Magnetic moments of EuMnGaAl2 (Pnma)

The starting structure is that of YNiAl3 (Pnma), with Y replaced by Eu, Ni replaced by Mn, and the Al on one of its sites replaced by Ga.

VASP relaxed the atoms and the lattice in PBE+U, with PBE PAW potentials (Al, Mn_pv, Ga_d, Eu), a 520 eV cutoff, Gaussian smearing of 0.1 eV, U = 6 eV on Eu f and 3×6×3 k-points along the computed cell's own vectors. The spins are collinear and spin–orbit coupling is left out, so no moment has an orbital part. An atom's moment is the part within a sphere round it, so the atoms' moments needn't add up to the cell's. In a test, such moments on V to Ni lay typically 0.2 to 0.4 μB from measured ordered moments. In a test, a search of spin orders like the one below ended with antiparallel spins for three in four known antiferromagnets, and with parallel ones for seven in eight ferromagnets.

Computing times, on virtual CPUs of a shared Intel Xeon server
Method | k-points | Work | Runs | Total CPU time
PBE+U (VASP) | 3×6×3 | 1 cell of 20 atoms, relaxed | 7 | 49 h
A total includes any relaxation, mostly from another method's geometry, and further runs for band edges, spin states, other properties or references, whose cells and meshes can differ.

The PBE+U formation energy is against the pure elements, each relaxed by the same method, and has no fitted corrections. In a test on known compounds, such values lay typically 0.05 eV per atom from measured enthalpies, and over 0.18 in one case of ten. It doesn't show whether the crystal is stable against other compounds.

The crystal is orthorhombic, Pnma (No. 62), with a = 8.407 Å, b = 4.185 Å, c = 11.251 Å. These and the sites are of the conventional cell, and the computed one has 20 atoms.

Element | Site | Position | Spin moment in PBE+U (μB)
Al | 4c | 0.0515, 1/4, 0.5842 | 0.02
Al | 4c | 0.1544, 3/4, 0.2308 | 0.02
Mn | 4c | 0.1220, 1/4, 0.3622 | −2.57
Ga | 4c | 0.3906, 1/4, 0.2713 | 0.07
Eu | 4c | 0.1779, 1/4, 0.0103 | 6.74

Property | Method and value
Net spin moment of the 20-atom cell | PBE+U gives 18.86 μB
Formation energy | PBE+U gives −0.221 eV/atom
Volume | PBE+U gives 19.79 Å³ per atom

In PBE+U the state given has antiparallel spins that don't cancel, and no gap or one of under 0.1 eV. Its spins started with sizes of 4 μB on Mn and 7 μB on Eu. The crystal was first relaxed from a start with the spin of Eu opposed to those of the 3d metals, and two other patterns of signs were then tried at that geometry. The first state is the one given. The nearest other had antiparallel spins that cancel, and lay 19 meV per atom of Eu or Mn above it. An order that wasn't tried may lie lower. The relaxation kept the symmetry of the atoms and their starting spins. Any distortions of under 0.02 Å were then averaged out.